Crystal record: Mn2Os5B4 (Pbam)

The starting structure is that of Sc2Os5B4 (Pbam), with Sc replaced by Mn.

Method
VASP relaxed the atoms and the lattice in PBE, with PBE PAW potentials (B, Mn_pv, Os), a 520 eV cutoff, Gaussian smearing of 0.1 eV and 3×3×9 k-points along the computed cell's own vectors. The spins are collinear and spin–orbit coupling is left out, so no moment has an orbital part. An atom's moment is the part within a sphere round it, so the atoms' moments needn't add up to the cell's. In a test, such moments on V to Ni lay typically 0.2 to 0.4 μB from measured ordered moments. In a test, a search of spin orders like the one below ended with antiparallel spins for three in four known antiferromagnets, and with parallel ones for seven in eight ferromagnets.

Computing times, on virtual CPUs of a shared Intel Xeon server
Method | k-points | Work | Runs | Total CPU time
PBE (VASP) | 3×3×9 | 1 cell of 22 atoms, relaxed | 6 | 2.7 h
A total includes any relaxation, mostly from another method's geometry, and further runs for band edges, spin states, other properties or references, whose cells and meshes can differ.

The PBE formation energy is against the pure elements, each relaxed by the same method, and has no fitted corrections. In a test on known compounds, such values lay typically 0.05 eV per atom from measured enthalpies, and over 0.18 in one case of ten. It doesn't show whether the crystal is stable against other compounds.

Results
Property | Method and value
Net spin moment of the 22-atom cell | PBE gives 15.54 μB
Formation energy | PBE gives −0.060 eV/atom
Volume | PBE gives 11.39 Å³ per atom

In PBE the state given has parallel spins, and no gap or one of under 0.1 eV. Its spins started with sizes of 4 μB on Mn. The crystal was first relaxed from a start with parallel spins, and two other patterns of signs were then tried at that geometry. The first state is the one given. The nearest other had antiparallel spins that cancel, and lay within 1 meV per atom of Mn of it, above or below. So small a difference leaves the true order open. The relaxation kept the symmetry of the atoms and their starting spins. Any distortions of under 0.02 Å were then averaged out.

Structure
The crystal is orthorhombic, Pbam (No. 55), with a = 8.419 Å, b = 10.077 Å, c = 2.953 Å. These and the sites are of the conventional cell, and the computed one has 22 atoms.

Element | Site | Position | Spin moment in PBE (μB)
B | 4h | 0.1525, 0.3995, 1/2 | 0.00
B | 4h | 0.0456, 0.0896, 1/2 | 0.00
Mn | 4h | 0.3582, 0.1871, 1/2 | 3.50
Os | 4g | 0.3450, 0.4493, 0 | 0.15
Os | 4g | 0.1123, 0.2375, 0 | 0.08
Os | 2c | 0, 1/2, 0 | 0.06